Relaxed structures: GdAgSi

Films of GdAgSi with (10-10) faces were cut to different thicknesses. Each has the bulk's composition, and bare surfaces. The in-plane lattice was held at the bulk's, and all atoms relaxed.

The (10-10) surface of GdAgSi (P-62m), 12.1 Å film, spin-polarized, relaxed in PBEsol:
18
Lattice="6.9817 0 0 0 4.1913 0 0 0 24.1119" pbc="T T F"
Gd 1.957 0 6.557
Si 0.086 2.096 6.978
Ag 4.474 2.096 7.69
Gd 6.401 0 8.946
Si 3.448 0 9.006
Ag 1.762 2.096 9.048
Ag 4.321 2.096 10.58
Si 6.959 2.096 11.023
Gd 2.01 0 11.564
Gd 5.501 0 12.548
Si 3.468 2.096 13.089
Ag 0.83 2.096 13.532
Si 6.939 0 15.106
Ag 5.253 2.096 15.064
Gd 2.91 0 15.166
Ag 0.983 2.096 16.422
Si 3.577 2.096 17.134
Gd 5.448 0 17.555

The (10-10) surface of GdAgSi (P-62m), 12.1 Å film, spin-polarized, relaxed in r2SCAN:
18
Lattice="7.0862 0 0 0 4.2268 0 0 0 24.1119" pbc="T T F"
Gd 1.947 0 6.497
Si 0.097 2.113 6.912
Ag 4.555 2.113 7.64
Si 3.497 0 8.942
Gd 6.49 0 8.904
Ag 1.787 2.113 9.011
Ag 4.393 2.113 10.562
Si 7.069 2.113 11.015
Gd 2.053 0 11.541
Gd 5.596 0 12.571
Si 3.526 2.113 13.097
Ag 0.85 2.113 13.55
Ag 5.33 2.113 15.101
Gd 2.947 0 15.208
Si 7.04 0 15.17
Ag 1.012 2.113 16.472
Si 3.64 2.113 17.2
Gd 5.491 0 17.615

The (10-10) surface of GdAgSi (P-62m), 18.1 Å film, spin-polarized, relaxed in PBEsol:
27
Lattice="6.9817 0 0 0 4.1913 0 0 0 30.158" pbc="T T F"
Gd 1.959 0 6.547
Si 0.091 2.096 6.974
Ag 4.481 2.096 7.684
Gd 6.403 0 8.947
Si 3.446 0 8.997
Ag 1.763 2.096 9.046
Ag 4.329 2.096 10.568
Si 6.961 2.096 11.027
Gd 2.007 0 11.563
Gd 5.52 0 12.549
Si 3.484 2.096 13.067
Ag 0.856 2.096 13.571
Gd 2.918 0 15.079
Si 6.978 0 15.079
Ag 5.247 2.096 15.079
Ag 0.856 2.096 16.587
Si 3.484 2.096 17.091
Gd 5.52 0 17.609
Gd 2.007 0 18.595
Si 6.961 2.096 19.131
Ag 4.329 2.096 19.59
Ag 1.763 2.096 21.112
Si 3.446 0 21.161
Gd 6.403 0 21.211
Ag 4.481 2.096 22.474
Si 0.091 2.096 23.184
Gd 1.959 0 23.611

The (10-10) surface of GdAgSi (P-62m), 18.1 Å film, spin-polarized, relaxed in r2SCAN:
27
Lattice="7.0862 0 0 0 4.2268 0 0 0 30.158" pbc="T T F"
Gd 1.957 0 6.448
Si 0.106 2.113 6.86
Ag 4.563 2.113 7.591
Si 3.497 0 8.895
Gd 6.494 0 8.855
Ag 1.787 2.113 8.965
Ag 4.397 2.113 10.508
Si 7.067 2.113 10.97
Gd 2.042 0 11.497
Gd 5.61 0 12.52
Si 3.536 2.113 13.035
Ag 0.872 2.113 13.545
Gd 2.95 0 15.079
Si 7.081 0 15.079
Ag 5.32 2.113 15.079
Ag 0.872 2.113 16.613
Si 3.536 2.113 17.123
Gd 5.61 0 17.638
Gd 2.042 0 18.661
Si 7.067 2.113 19.188
Ag 4.397 2.113 19.65
Ag 1.787 2.113 21.193
Si 3.497 0 21.263
Gd 6.494 0 21.303
Ag 4.563 2.113 22.567
Si 0.106 2.113 23.298
Gd 1.957 0 23.71
